Relaxed structures: K3F2Br

Films of K3F2Br were cut with (010) or (100) faces. Each has the bulk's composition, and bare surfaces. Indices refer to the conventional cell of the ordered crystal (Immm). The in-plane lattice was held at the bulk's, and all atoms relaxed.

K3F2Br (Immm), relaxed in HSE06:
{"group": "Immm", "cell": {"a": 4.344, "b": 5.284, "c": 13.554}, "sites": [["Br", "2c", 0, 0, 0.5], ["F", "4i", 0, 0, 0.1899], ["K", "2a", 0, 0, 0], ["K", "4j", 0, 0.5, 0.2037]]}

K3F2Br (Immm), relaxed in PBEsol:
{"group": "Immm", "cell": {"a": 4.265, "b": 5.223, "c": 13.386}, "sites": [["Br", "2c", 0, 0, 0.5], ["F", "4i", 0, 0, 0.1899], ["K", "2a", 0, 0, 0], ["K", "4j", 0, 0.5, 0.2025]]}

The (010) surface of K3F2Br (Immm), 13.1 Å film, relaxed in HSE06:
30
Lattice="13.5536 0 0 0 4.344 0 0 0 23.4456" pbc="T T F"
K 2.731 0 6.417
K 10.823 0 6.417
Br 0 2.172 6.52
F 4.252 2.172 6.479
F 9.301 2.172 6.479
K 6.777 2.172 6.603
K 0 0 9.046
F 2.585 0 9.058
Br 6.777 0 9.086
F 10.969 0 9.058
K 3.969 2.172 9.089
K 9.584 2.172 9.089
K 2.733 0 11.723
K 10.821 0 11.723
Br 0 2.172 11.723
F 4.199 2.172 11.723
K 6.777 2.172 11.723
F 9.355 2.172 11.723
K 0 0 14.4
F 2.585 0 14.387
Br 6.777 0 14.359
F 10.969 0 14.387
K 3.969 2.172 14.357
K 9.584 2.172 14.357
K 6.777 2.172 16.843
Br 0 2.172 16.925
K 2.731 0 17.028
K 10.823 0 17.028
F 4.252 2.172 16.967
F 9.301 2.172 16.967

The (010) surface of K3F2Br (Immm), 13.1 Å film, relaxed in PBEsol:
30
Lattice="13.386 0 0 0 4.265 0 0 0 23.4456" pbc="T T F"
K 2.681 0 6.48
K 10.705 0 6.48
F 4.196 2.133 6.535
F 9.19 2.133 6.535
Br 0 2.133 6.594
K 6.693 2.133 6.657
K 0 0 9.086
F 2.554 0 9.089
Br 6.693 0 9.118
F 10.832 0 9.089
K 3.939 2.133 9.118
K 9.447 2.133 9.118
K 2.686 0 11.723
K 10.7 0 11.723
Br 0 2.133 11.723
F 4.149 2.133 11.723
K 6.693 2.133 11.723
F 9.237 2.133 11.723
Br 6.693 0 14.328
K 3.939 2.133 14.328
K 9.447 2.133 14.328
K 0 0 14.36
F 2.554 0 14.356
F 10.832 0 14.356
K 6.693 2.133 16.788
Br 0 2.133 16.852
F 4.196 2.133 16.911
F 9.19 2.133 16.911
K 2.681 0 16.966
K 10.705 0 16.966

The (010) surface of K3F2Br (Immm), 13.1 Å film, relaxed in r2SCAN:
30
Lattice="13.4027 0 0 0 4.3104 0 0 0 23.4456" pbc="T T F"
K 2.685 0 6.465
K 10.718 0 6.465
F 4.192 2.155 6.517
F 9.211 2.155 6.517
Br 0 2.155 6.591
K 6.701 2.155 6.625
K 0 0 9.093
F 2.561 0 9.083
Br 6.701 0 9.109
F 10.842 0 9.083
K 3.935 2.155 9.109
K 9.468 2.155 9.109
K 2.707 0 11.723
K 10.696 0 11.723
Br 0 2.155 11.723
F 4.151 2.155 11.723
K 6.701 2.155 11.723
F 9.252 2.155 11.723
Br 6.701 0 14.337
K 3.935 2.155 14.336
K 9.468 2.155 14.336
K 0 0 14.353
F 2.561 0 14.362
F 10.842 0 14.362
K 6.701 2.155 16.821
Br 0 2.155 16.854
F 4.192 2.155 16.928
F 9.211 2.155 16.928
K 2.685 0 16.981
K 10.718 0 16.981

The (100) surface of K3F2Br (Immm), 12.8 Å film, relaxed in HSE06:
36
Lattice="13.5536 0 0 0 5.2835 0 0 0 23.6631" pbc="T T F"
K 3.58 0 6.263
K 9.974 0 6.263
F 4.29 2.642 6.367
F 9.264 2.642 6.367
Br 0 2.642 6.554
K 6.777 2.642 6.739
K 0 0 8.502
Br 6.777 0 8.514
K 2.755 2.642 8.542
K 10.798 2.642 8.542
F 2.595 0 8.553
F 10.959 0 8.553
K 4.007 0 10.741
K 9.547 0 10.741
F 4.205 2.642 10.732
F 9.349 2.642 10.732
Br 0 2.642 10.804
K 6.777 2.642 10.823
K 0 0 12.84
F 2.572 0 12.932
Br 6.777 0 12.859
F 10.982 0 12.932
K 2.77 2.642 12.922
K 10.783 2.642 12.922
K 4.021 0 15.121
K 9.532 0 15.121
Br 0 2.642 15.149
F 4.182 2.642 15.11
F 9.372 2.642 15.11
K 6.777 2.642 15.161
K 0 0 16.924
Br 6.777 0 17.109
F 2.487 0 17.296
F 11.067 0 17.296
K 3.197 2.642 17.4
K 10.357 2.642 17.4

The (100) surface of K3F2Br (Immm), 12.8 Å film, relaxed in PBEsol:
36
Lattice="13.386 0 0 0 5.2229 0 0 0 23.6631" pbc="T T F"
K 3.539 0 6.345
K 9.847 0 6.345
F 4.233 2.611 6.449
F 9.153 2.611 6.449
Br 0 2.611 6.654
K 6.693 2.611 6.835
K 0 0 8.568
F 2.566 0 8.608
Br 6.693 0 8.587
F 10.82 0 8.608
K 2.711 2.611 8.596
K 10.675 2.611 8.596
K 3.972 0 10.76
K 9.414 0 10.76
Br 0 2.611 10.817
F 4.153 2.611 10.751
K 6.693 2.611 10.845
F 9.233 2.611 10.751
K 0 0 12.818
Br 6.693 0 12.847
F 2.54 0 12.912
F 10.846 0 12.912
K 2.721 2.611 12.903
K 10.665 2.611 12.903
K 3.982 0 15.067
K 9.404 0 15.067
Br 0 2.611 15.076
F 4.127 2.611 15.056
K 6.693 2.611 15.095
F 9.259 2.611 15.056
K 0 0 16.829
Br 6.693 0 17.009
F 2.46 0 17.214
F 10.926 0 17.214
K 3.154 2.611 17.318
K 10.232 2.611 17.318

The (100) surface of K3F2Br (Immm), 12.8 Å film, relaxed in r2SCAN:
36
Lattice="13.4027 0 0 0 5.2369 0 0 0 23.6631" pbc="T T F"
K 3.469 0 6.267
K 9.934 0 6.267
F 4.217 2.618 6.386
F 9.186 2.618 6.386
Br 0 2.618 6.58
K 6.701 2.618 6.749
K 0 0 8.569
F 2.567 0 8.581
Br 6.701 0 8.554
F 10.836 0 8.581
K 2.738 2.618 8.563
K 10.665 2.618 8.563
K 3.966 0 10.749
K 9.436 0 10.749
F 4.154 2.618 10.741
F 9.249 2.618 10.741
Br 0 2.618 10.8
K 6.701 2.618 10.811
K 0 0 12.852
F 2.547 0 12.922
Br 6.701 0 12.863
F 10.855 0 12.922
K 2.735 2.618 12.914
K 10.668 2.618 12.914
K 3.964 0 15.1
K 9.439 0 15.1
Br 0 2.618 15.109
F 4.135 2.618 15.082
K 6.701 2.618 15.094
F 9.268 2.618 15.082
K 0 0 16.914
Br 6.701 0 17.083
F 2.485 0 17.277
F 10.918 0 17.277
K 3.233 2.618 17.396
K 10.17 2.618 17.396
